Relaxed structures: Cu2ZnSnS4

A uniaxial stress strained Cu2ZnSnS4 along [001]. Positive strain is tensile. The atoms and the rest of the lattice relaxed, so that the only stress is the imposed one.

Cu2ZnSnS4 (I-4), -0.75% uniaxial strain along [001], relaxed in PBEsol (VASP):
{"group": "I-4", "cell": {"a": 5.392, "c": 10.68}, "sites": [["Cu", "2a", 0, 0, 0], ["Cu", "2c", 0, 0.5, 0.25], ["S", "8g", 0.2321, 0.7593, 0.1299], ["Sn", "2b", 0, 0, 0.5], ["Zn", "2d", 0, 0.5, 0.75]]}

Cu2ZnSnS4 (I-4), -1.5% uniaxial strain along [001], relaxed in PBEsol (VASP):
{"group": "I-4", "cell": {"a": 5.408, "c": 10.599}, "sites": [["Cu", "2a", 0, 0, 0], ["Cu", "2c", 0, 0.5, 0.25], ["S", "8g", 0.2323, 0.7592, 0.13], ["Sn", "2b", 0, 0, 0.5], ["Zn", "2d", 0, 0.5, 0.75]]}

Cu2ZnSnS4 (I-4), -2.25% uniaxial strain along [001], relaxed in PBEsol (VASP):
{"group": "I-4", "cell": {"a": 5.424, "c": 10.519}, "sites": [["Cu", "2a", 0, 0, 0], ["Cu", "2c", 0, 0.5, 0.25], ["S", "8g", 0.2324, 0.7592, 0.1301], ["Sn", "2b", 0, 0, 0.5], ["Zn", "2d", 0, 0.5, 0.75]]}

Cu2ZnSnS4 (I-4), -2.25% uniaxial strain along [001], other dimensions held, relaxed in PBEsol (VASP):
{"group": "I-4", "cell": {"a": 5.377, "c": 10.519}, "sites": [["Cu", "2a", 0, 0, 0], ["Cu", "2c", 0, 0.5, 0.25], ["S", "8g", 0.2319, 0.7596, 0.1301], ["Sn", "2b", 0, 0, 0.5], ["Zn", "2d", 0, 0.5, 0.75]]}
